Relaxed structures: InGaAl2N4

Shear strain was applied to InGaAl2N4 between [100] and [001]. The strain is the decrease of the right angle between them, in hundredths of a radian. Indices refer to the conventional cell of the ordered crystal (I-42m). On the tetragonal axes of the simpler crystal in which Ga and In aren't told apart, [001] is of the type <001> and [100] is of the type <110>. Only the atoms relaxed in the strained cells.

InGaAl2N4 (I-42m), +2.25% shear strain between [100] and [001], relaxed in PBE (VASP):
{"group": "C2", "cell": {"a": 10.143, "b": 4.604, "c": 4.604, "beta": 115.7}, "sites": [["Al", "4c", 0.25, 0.2433, 0.25], ["Ga", "2a", 0, 0.7451, 0], ["In", "2b", 0, 0.2469, 0.5], ["N", "4c", 0.1382, 0.9738, 0.3717], ["N", "4c", 0.1384, 0.5089, 0.907]]}

InGaAl2N4 (I-42m), +4.5% shear strain between [100] and [001], relaxed in PBE (VASP):
{"group": "C2", "cell": {"a": 10.051, "b": 4.604, "c": 4.605, "beta": 114.66}, "sites": [["Al", "4c", 0.25, 0.7437, 0.7501], ["Ga", "2b", 0, 0.2473, 0.5], ["In", "2a", 0, 0.7508, 0], ["N", "4c", 0.1381, 0.4722, 0.8727], ["N", "4c", 0.1385, 0.0072, 0.408]]}

InGaAl2N4 (I-42m), +6.75% shear strain between [100] and [001], relaxed in PBE (VASP):
{"group": "C2", "cell": {"a": 9.96, "b": 4.604, "c": 4.607, "beta": 113.62}, "sites": [["Al", "4c", 0.25, 0.244, 0.2499], ["Ga", "2b", 0, 0.2494, 0.5], ["In", "2a", 0, 0.7546, 0], ["N", "4c", 0.138, 0.4706, 0.8736], ["N", "4c", 0.1385, 0.0055, 0.409]]}
